Computed properties of Sc4Fe (I4/m)

This crystal was built from Sc4Co (I4/m) by replacing Co by Fe.

Structure relaxed by r2SCAN in the program VASP. Also run on that structure: all-electron WC (FLEUR). Relaxed separately: PBEsol (VASP) and the machine-learned potential PET-OMat-S.

Computing times, on virtual CPUs of a shared Intel Xeon server
Method | k-points | One run
r2SCAN (VASP) | 11×11×11 | not given
PBEsol (VASP) | 11×11×11 | not given
WC (FLEUR) | 11×11×11 | 8.5 min on 2 CPUs
PET-OMat-S | n/a | under 1 s on 1 CPU
PBEsol+DMFT (w2dynamics) | 12×12×12 | not given
One run is the wall time to compute the 5-atom cell from scratch, at fixed geometry with those k-points, plus any analysis of its bands, orbitals and charges, which differs between methods. DMFT's k-points and times are for primitive cells, which can have fewer atoms, and one run covers its bands and all the iterations of its loop.

The properties listed below are for a state with no moment on Fe. The density of states is a broadened average over interpolated bands, and can be 20% or more from the value at the Fermi level itself.

data_Sc4Fe
_symmetry_space_group_name_H-M 'I4/m'
_symmetry_Int_Tables_number 87
_cell_length_a 8.114
_cell_length_b 8.114
_cell_length_c 3.194
_cell_angle_alpha 90
_cell_angle_beta 90
_cell_angle_gamma 90
loop_
_atom_site_label
_atom_site_fract_x
_atom_site_fract_y
_atom_site_fract_z
Sc1 0.245 0.4244 0
Fe1 0 0 0

At 0 K, PET-OMat-S finds almost no stiffness against one strain.

Property | Method and value
Formation energy (eV/atom) | r2SCAN gives 0.019, PBEsol gives −0.083, PET-OMat-S gives −0.062
Volume per atom (Å³) | r2SCAN gives 21.03, PBEsol gives 20.10, PET-OMat-S gives 21.05
Density of states at E_F (states/eV per atom) | r2SCAN gives 0.86, PBEsol gives 1.01, WC gives 1.04

It has no band gap in r2SCAN, and the states at the Fermi level are mainly Sc d. Dynamical mean-field theory (PBEsol+DMFT in w2dynamics; U = 6.6 eV and J = 0.82 eV on Fe d) describes the paramagnet at 600 K. Such results depend on U and J. The paramagnet is a Fermi liquid. It has a mass enhancement of 1.1 and no large unscreened d moment.